Relaxed structures: TiOCl

Sheets with different numbers of (001) layers were taken from layered TiOCl, stacked as in the bulk. Each sheet stands free in vacuum, and its atoms and in-plane lattice relaxed.

A sheet of TiOCl (Pmmn), 1 layer, unstable to distortion according to a learned potential, relaxed in r2SCAN+D3(BJ) (VASP):
6
Lattice="3.2283 0 0 0 3.9593 0 0 0 17.9569" pbc="T T F"
Cl 1.614 1.98 6.465
Ti 0 1.98 8.241
O 0 0 8.382
O 1.614 1.98 9.575
Ti 1.614 0 9.716
Cl 0 0 11.492

A sheet of TiOCl (Pmmn), 2 layers, relaxed in r2SCAN+D3(BJ) (VASP):
12
Lattice="3.2298 0 0 0 3.9599 0 0 0 25.4247" pbc="T T F"
Cl 1.615 1.98 6.417
Ti 0 1.98 8.193
O 0 0 8.328
O 1.615 1.98 9.525
Ti 1.615 0 9.66
Cl 0 0 11.432
Cl 1.615 1.98 13.993
Ti 0 1.98 15.764
O 0 0 15.9
O 1.615 1.98 17.096
Ti 1.615 0 17.232
Cl 0 0 19.008

A sheet of TiOCl (Pmmn), 2 layers, relaxed in rev-vdW-DF2 (VASP):
12
Lattice="3.2316 0 0 0 3.972 0 0 0 25.4247" pbc="T T F"
Cl 1.616 1.986 6.419
Ti 0 1.986 8.201
O 0 0 8.313
O 1.616 1.986 9.535
Ti 1.616 0 9.646
Cl 0 0 11.427
Cl 1.616 1.986 13.998
Ti 0 1.986 15.779
O 0 0 15.89
O 1.616 1.986 17.112
Ti 1.616 0 17.223
Cl 0 0 19.006
